Relaxed structures: Ga2InN3

One point defect at a time was put into Ga2InN3: Ga vacancy (site 2 of 2); N interstitial. The perfect cell has 24 atoms. Its lattice was held, and the atoms relaxed.

A neutral Ga vacancy (site 2 of 2) in Ga2InN3 (P3m1), 24-atom cell, spin-polarized, relaxed in PBEsol (VASP):
{"group": "P3m1", "cell": {"a": 6.58, "c": 8.129}, "sites": [["Ga", "1c", "2/3", "1/3", 0.0117], ["Ga", "3d", 0.0026, 0.5013, 0.3217], ["Ga", "3d", 0.1682, 0.3365, 0.0084], ["In", "1b", "1/3", "2/3", 0.6617], ["In", "3d", 0.3352, 0.1676, 0.6654], ["N", "1a", 0, 0, 0.0547], ["N", "1b", "1/3", "2/3", 0.3971], ["N", "1c", "2/3", "1/3", 0.7787], ["N", "3d", 0.0017, 0.5009, 0.0837], ["N", "3d", 0.1672, 0.3344, 0.771], ["N", "3d", 0.3735, 0.1867, 0.4073]]}

A neutral N interstitial in Ga2InN3 (P3m1), 24-atom cell, spin-polarized, relaxed in PBEsol (VASP):
25
Lattice="3.2902 -5.6988 0 -6.5804 0 0 0 0 -8.1295" pbc="T T T"
Ga -1.598 -2.822 -8.073
N 3.209 -5.632 -6.359
N 1.663 -2.953 -6.359
N 0.041 -5.675 -6.262
N -1.599 -2.823 -6.173
In -4.978 -0.974 -5.787
In -3.267 -3.786 -5.371
In 0.042 -3.793 -5.342
In -1.619 -0.916 -5.342
N -5.487 -1.268 -3.799
N -3.279 -3.793 -3.196
N -0.015 -3.836 -3.205
N -1.684 -0.944 -3.205
N -4.573 -0.74 -2.953
Ga 1.635 -4.755 -2.639
Ga -0.175 -2.001 -2.616
Ga -1.622 -4.631 -2.498
Ga -3.176 -1.939 -2.498
N 1.643 -4.75 -0.731
N 0.027 -1.884 -0.696
N -1.622 -4.692 -0.577
N -3.229 -1.908 -0.577
Ga -3.307 -5.659 -0.117
Ga -4.909 -2.883 -0.117
Ga 0.041 -5.675 -0.045
